Relaxed structures: TiTaO4

Films of TiTaO4 with (100) faces were cut to different thicknesses. Each has the bulk's composition, and bare surfaces. The in-plane lattice was held at the bulk's, and all atoms relaxed.

TiTaO4 (I-4m2), spin-polarized, relaxed in PBE (GPAW):
{"group": "I-4m2", "cell": {"a": 3.933, "c": 9.863}, "sites": [["O", "4e", 0, 0, 0.2039], ["O", "4f", 0, 0.5, 0.0378], ["Ta", "2a", 0, 0, 0], ["Ti", "2c", 0, 0.5, 0.25]]}

The (100) surface of TiTaO4 (I-4m2), 3.9 Å film, spin-polarized, relaxed in PBE (GPAW):
12
Lattice="9.8617 0 0 0 3.9332 0 0 0 14.9639" pbc="T T F"
O 9.246 0 6.278
O 3.125 1.967 6.406
O 6.988 1.967 6.527
O 5.297 0 6.603
Ti 7.347 0 6.849
Ta 4.978 1.967 6.967
Ta 0.047 0 7.997
Ti 2.416 1.967 8.115
O 2.058 0 8.437
O 0.366 1.967 8.361
O 8.056 0 8.558
O 4.315 1.967 8.685

The (100) surface of TiTaO4 (I-4m2), 5.9 Å film, spin-polarized, relaxed in PBE (GPAW):
18
Lattice="9.8617 0 0 0 3.9332 0 0 0 16.9277" pbc="T T F"
O 7.069 1.967 5.952
O 5.239 0 6.123
Ti 7.324 0 6.529
O 9.18 0 6.579
Ta 5.14 1.967 6.625
O 3.211 1.967 6.95
O 1.762 0 8.464
O 7.487 0 8.464
Ta 9.633 0 8.464
O 0.166 1.967 8.464
Ti 2.206 1.967 8.464
O 5.504 1.967 8.464
O 3.211 1.967 9.978
O 9.18 0 10.348
Ta 5.14 1.967 10.303
Ti 7.324 0 10.399
O 5.239 0 10.804
O 7.069 1.967 10.975

The (100) surface of TiTaO4 (I-4m2), 7.9 Å film, spin-polarized, relaxed in PBE (GPAW):
24
Lattice="9.8617 0 0 0 3.9332 0 0 0 18.8916" pbc="T T F"
O 5.273 0 6.332
O 7.012 1.967 6.292
O 9.201 0 6.429
O 3.125 1.967 6.532
Ti 7.304 0 6.742
Ta 5.04 1.967 6.788
Ta 0.002 0 8.176
O 0.362 1.967 8.304
Ti 2.429 1.967 8.258
O 1.992 0 8.353
O 7.799 0 8.545
O 4.7 1.967 8.609
O 9.631 0 10.282
O 2.869 1.967 10.346
O 6.923 1.967 10.539
O 5.292 0 10.588
Ti 7.36 0 10.634
Ta 4.933 1.967 10.715
Ta 0.109 0 12.103
Ti 2.373 1.967 12.149
O 8.056 0 12.36
O 4.27 1.967 12.462
O 2.081 0 12.6
O 0.342 1.967 12.559
